Relaxed structures: NbAl2

In NbAl2 at 9 GPa, every Al atom was replaced by Ga, Ge or Ag. Each began in the structure of NbAl2, and the atoms and the lattice relaxed at 9 GPa within its symmetry.

NbGa2 (I4/mmm), at 9 GPa, relaxed in PBEsol (VASP):
{"group": "I4/mmm", "cell": {"a": 3.094, "c": 9.476}, "sites": [["Ga", "4e", 0, 0, 0.3243], ["Nb", "2a", 0, 0, 0]]}

NbGe2 (I4/mmm), at 9 GPa, relaxed in PBEsol (VASP):
{"group": "I4/mmm", "cell": {"a": 3.3, "c": 8.349}, "sites": [["Ge", "4e", 0, 0, 0.335], ["Nb", "2a", 0, 0, 0]]}

NbAg2 (I4/mmm), at 9 GPa, relaxed in PBEsol (VASP):
{"group": "I4/mmm", "cell": {"a": 2.743, "c": 12.652}, "sites": [["Ag", "4e", 0, 0, 0.3317], ["Nb", "2a", 0, 0, 0]]}
